Relaxed structures: MgLaSb2

One point defect at a time was put into MgLaSb2: Sb vacancy (8-fold site); La vacancy; La interstitial. The perfect cell has 64 atoms. Its lattice was held, and the atoms relaxed.

MgLaSb2 (P4/nmm), relaxed in r2SCAN:
{"group": "P4/nmm", "origin": 2, "cell": {"a": 4.497, "c": 11.239}, "sites": [["La", "2c", 0.25, 0.25, 0.714], ["Mg", "2a", 0.25, 0.75, 0], ["Sb", "2b", 0.25, 0.75, 0.5], ["Sb", "2c", 0.25, 0.25, 0.1625]]}

MgLaSb2 (P4/nmm), relaxed in PBEsol:
{"group": "P4/nmm", "origin": 2, "cell": {"a": 4.431, "c": 11.012}, "sites": [["La", "2c", 0.25, 0.25, 0.7202], ["Mg", "2a", 0.25, 0.75, 0], ["Sb", "2b", 0.25, 0.75, 0.5], ["Sb", "2c", 0.25, 0.25, 0.1729]]}

A neutral Sb vacancy (8-fold site) in MgLaSb2 (P4/nmm), 64-atom cell, relaxed in r2SCAN:
{"group": "I-42m", "cell": {"a": 12.72, "c": 22.479}, "sites": [["La", "8i", 0.1251, 0.1251, 0.6079], ["La", "8i", 0.1276, 0.1276, 0.1067], ["La", "16j", 0.1246, 0.3751, 0.3923], ["Mg", "4d", 0, 0.5, 0.25], ["Mg", "4e", 0, 0, 0.2493], ["Mg", "8i", 0.2491, 0.2491, 0.7507], ["Mg", "16j", 0.0002, 0.2484, 0.7507], ["Sb", "2b", 0, 0, 0.5], ["Sb", "4c", 0, 0.5, 0], ["Sb", "8f", 0, 0.2465, 0], ["Sb", "8g", 0, 0.2497, 0.5], ["Sb", "8i", 0.1235, 0.1235, 0.8341], ["Sb", "8i", 0.1248, 0.1248, 0.3313], ["Sb", "8i", 0.2496, 0.2496, 0.4994], ["Sb", "16j", 0.125, 0.3745, 0.6688]]}

A neutral Sb vacancy (8-fold site) in MgLaSb2 (P4/nmm), 64-atom cell, relaxed in PBEsol:
{"group": "I-42m", "cell": {"a": 12.533, "c": 22.025}, "sites": [["La", "8i", 0.1249, 0.1249, 0.6105], ["La", "8i", 0.1267, 0.1267, 0.1091], ["La", "16j", 0.1244, 0.3753, 0.3893], ["Mg", "4d", 0, 0.5, 0.25], ["Mg", "4e", 0, 0, 0.2489], ["Mg", "8i", 0.2494, 0.2494, 0.7506], ["Mg", "16j", 0.0003, 0.249, 0.7508], ["Sb", "2b", 0, 0, 0.5], ["Sb", "4c", 0, 0.5, 0], ["Sb", "8f", 0, 0.2467, 0], ["Sb", "8g", 0, 0.2502, 0.5], ["Sb", "8i", 0.1238, 0.1238, 0.8395], ["Sb", "8i", 0.1247, 0.1247, 0.3365], ["Sb", "8i", 0.2499, 0.2499, 0.9994], ["Sb", "16j", 0.1253, 0.3745, 0.6631]]}

A neutral La vacancy in MgLaSb2 (P4/nmm), 64-atom cell, relaxed in r2SCAN:
{"group": "I4mm", "cell": {"a": 12.72, "c": 22.479}, "sites": [["La", "2a", 0, 0, 0.5179], ["La", "4b", 0, 0.5, 0.0175], ["La", "8c", 0.2481, 0.2481, 0.0186], ["La", "8d", 0, 0.2483, 0.2312], ["La", "8d", 0, 0.2492, 0.7324], ["Mg", "8c", 0.1258, 0.1258, 0.3753], ["Mg", "8c", 0.1261, 0.1261, 0.8791], ["Mg", "16e", 0.1241, 0.3757, 0.8742], ["Sb", "2a", 0, 0, 0.295], ["Sb", "2a", 0, 0, 0.7985], ["Sb", "4b", 0, 0.5, 0.2919], ["Sb", "8c", 0.1212, 0.1212, 0.1228], ["Sb", "8c", 0.1252, 0.1252, 0.625], ["Sb", "8c", 0.2494, 0.2494, 0.794], ["Sb", "8d", 0, 0.2501, 0.4558], ["Sb", "8d", 0, 0.2545, 0.9553], ["Sb", "16e", 0.125, 0.3749, 0.1254]]}

A neutral La vacancy in MgLaSb2 (P4/nmm), 64-atom cell, relaxed in PBEsol:
{"group": "I4mm", "cell": {"a": 12.533, "c": 22.025}, "sites": [["La", "2a", 0, 0, 0.5149], ["La", "4b", 0, 0.5, 0.0139], ["La", "8c", 0.2496, 0.2496, 0.0149], ["La", "8d", 0, 0.2487, 0.2342], ["La", "8d", 0, 0.2493, 0.7358], ["Mg", "8c", 0.1256, 0.1256, 0.3751], ["Mg", "8c", 0.1263, 0.1263, 0.8783], ["Mg", "16e", 0.1237, 0.3757, 0.8747], ["Sb", "2a", 0, 0, 0.2894], ["Sb", "2a", 0, 0, 0.7933], ["Sb", "4b", 0, 0.5, 0.2868], ["Sb", "8c", 0.1224, 0.1224, 0.1221], ["Sb", "8c", 0.1249, 0.1249, 0.6253], ["Sb", "8c", 0.2496, 0.2496, 0.789], ["Sb", "8d", 0, 0.2497, 0.4612], ["Sb", "8d", 0, 0.2516, 0.9607], ["Sb", "16e", 0.1246, 0.3747, 0.6252]]}

A neutral La interstitial in MgLaSb2 (P4/nmm), 64-atom cell, relaxed in r2SCAN:
{"group": "I4mm", "cell": {"a": 12.72, "c": 22.479}, "sites": [["La", "2a", 0, 0, 0.0667], ["La", "2a", 0, 0, 0.2317], ["La", "2a", 0, 0, 0.7337], ["La", "4b", 0, 0.5, 0.2337], ["La", "8c", 0.2443, 0.2443, 0.7362], ["La", "8d", 0, 0.2478, 0.5171], ["La", "8d", 0, 0.261, 0.0173], ["Mg", "8c", 0.1239, 0.1239, 0.3741], ["Mg", "8c", 0.1335, 0.1335, 0.8709], ["Mg", "16e", 0.1226, 0.374, 0.3752], ["Sb", "2a", 0, 0, 0.4578], ["Sb", "2a", 0, 0, 0.9328], ["Sb", "4b", 0, 0.5, 0.4585], ["Sb", "8c", 0.1237, 0.1237, 0.6258], ["Sb", "8c", 0.1436, 0.1436, 0.1306], ["Sb", "8c", 0.2495, 0.2495, 0.4574], ["Sb", "8d", 0, 0.2499, 0.292], ["Sb", "8d", 0, 0.2536, 0.7929], ["Sb", "16e", 0.1223, 0.3731, 0.626]]}

A neutral La interstitial in MgLaSb2 (P4/nmm), 64-atom cell, relaxed in PBEsol:
{"group": "I4mm", "cell": {"a": 12.533, "c": 22.025}, "sites": [["La", "2a", 0, 0, 0.0648], ["La", "2a", 0, 0, 0.2333], ["La", "2a", 0, 0, 0.7374], ["La", "4b", 0, 0.5, 0.2359], ["La", "8c", 0.2452, 0.2452, 0.7383], ["La", "8d", 0, 0.2483, 0.5154], ["La", "8d", 0, 0.2573, 0.0148], ["Mg", "8c", 0.125, 0.125, 0.3745], ["Mg", "8c", 0.1361, 0.1361, 0.8698], ["Mg", "16e", 0.1217, 0.3749, 0.3757], ["Sb", "2a", 0, 0, 0.4615], ["Sb", "2a", 0, 0, 0.9303], ["Sb", "4b", 0, 0.5, 0.465], ["Sb", "8c", 0.1241, 0.1241, 0.6263], ["Sb", "8c", 0.1428, 0.1428, 0.1311], ["Sb", "8c", 0.2496, 0.2496, 0.4626], ["Sb", "8d", 0, 0.2495, 0.2872], ["Sb", "8d", 0, 0.2542, 0.7879], ["Sb", "16e", 0.1228, 0.374, 0.626]]}
